Relaxed structures: Co2Pt2Cu

Films of Co2Pt2Cu with (010) faces were cut to different thicknesses. Each has the bulk's composition, and bare surfaces. Indices refer to the conventional cell of the ordered crystal (Imm2). The in-plane lattice was held at the bulk's, and all atoms relaxed.

The (010) surface of Co2Pt2Cu (Imm2), 3.6 Å film, spin-polarized, relaxed in r2SCAN:
10
Lattice="13.4087 0 0 0 2.6737 0 0 0 14.7928" pbc="T T F"
Co 1.989 1.337 5.894
Pt 11.332 1.337 5.949
Cu 4.283 1.337 6.679
Pt 0.084 0 6.788
Co 9.13 1.337 6.962
Co 2.425 0 7.831
Pt 6.788 1.337 8.005
Cu 10.987 0 8.114
Pt 4.628 0 8.844
Co 8.693 0 8.899

The (010) surface of Co2Pt2Cu (Imm2), 3.6 Å film, spin-polarized, relaxed in PBEsol:
10
Lattice="13.34 0 0 0 2.6505 0 0 0 14.7928" pbc="T T F"
Pt 11.268 1.325 5.887
Co 1.957 1.325 5.995
Cu 4.294 1.325 6.725
Pt 0.041 0 6.8
Co 9.12 1.325 7.001
Co 2.45 0 7.791
Pt 6.711 1.325 7.993
Cu 10.964 0 8.068
Co 8.627 0 8.798
Pt 4.598 0 8.906

The (010) surface of Co2Pt2Cu (Imm2), 5.4 Å film, spin-polarized, relaxed in r2SCAN:
15
Lattice="13.4087 0 0 0 2.6737 0 0 0 16.5856" pbc="T T F"
Pt 11.883 1.337 6.373
Cu 3.905 1.337 6.543
Pt 6.895 1.337 6.541
Co 9.396 1.337 6.567
Co 1.428 1.337 6.67
Co 2.674 0 8.293
Pt 5.239 0 8.293
Co 8.238 0 8.293
Cu 10.711 0 8.293
Pt 13.391 0 8.293
Co 1.428 1.337 9.916
Cu 3.905 1.337 10.043
Pt 6.895 1.337 10.045
Co 9.396 1.337 10.018
Pt 11.883 1.337 10.213

The (010) surface of Co2Pt2Cu (Imm2), 5.4 Å film, spin-polarized, relaxed in PBEsol:
15
Lattice="13.34 0 0 0 2.6505 0 0 0 16.5856" pbc="T T F"
Pt 11.84 1.325 6.399
Pt 6.864 1.325 6.534
Cu 3.874 1.325 6.591
Co 9.333 1.325 6.612
Co 1.406 1.325 6.677
Co 2.592 0 8.293
Pt 5.26 0 8.293
Co 8.241 0 8.293
Cu 10.654 0 8.293
Pt 13.338 0 8.293
Co 1.406 1.325 9.908
Cu 3.874 1.325 9.995
Co 9.333 1.325 9.974
Pt 6.864 1.325 10.052
Pt 11.84 1.325 10.186

The (010) surface of Co2Pt2Cu (Imm2), 7.2 Å film, spin-polarized, relaxed in r2SCAN:
20
Lattice="13.4087 0 0 0 2.6737 0 0 0 18.3784" pbc="T T F"
Cu 3.628 1.337 6.342
Pt 7.067 1.337 6.504
Co 9.523 1.337 6.636
Pt 11.982 1.337 6.566
Co 1.24 1.337 6.691
Pt 5.161 0 7.887
Co 2.63 0 8.235
Co 8.32 0 8.313
Pt 0.023 0 8.5
Cu 10.766 0 8.475
Cu 4.062 1.337 9.904
Pt 6.727 1.337 9.878
Co 1.615 1.337 10.066
Co 9.334 1.337 10.143
Pt 11.865 1.337 10.491
Co 2.819 0 11.743
Co 7.944 0 11.688
Pt 5.278 0 11.812
Pt 0.362 0 11.874
Cu 10.333 0 12.036

The (010) surface of Co2Pt2Cu (Imm2), 7.2 Å film, spin-polarized, relaxed in PBEsol:
20
Lattice="13.34 0 0 0 2.6505 0 0 0 18.3784" pbc="T T F"
Cu 3.618 1.325 6.373
Pt 7.038 1.325 6.479
Pt 11.916 1.325 6.603
Co 9.467 1.325 6.719
Co 1.233 1.325 6.75
Pt 5.169 0 7.894
Co 2.586 0 8.221
Co 8.281 0 8.31
Pt 0.026 0 8.509
Cu 10.695 0 8.502
Cu 4.025 1.325 9.877
Pt 6.696 1.325 9.869
Co 1.611 1.325 10.068
Co 9.256 1.325 10.157
Pt 11.839 1.325 10.485
Co 7.903 0 11.628
Co 2.797 0 11.659
Pt 5.246 0 11.776
Pt 0.368 0 11.899
Cu 10.288 0 12.006
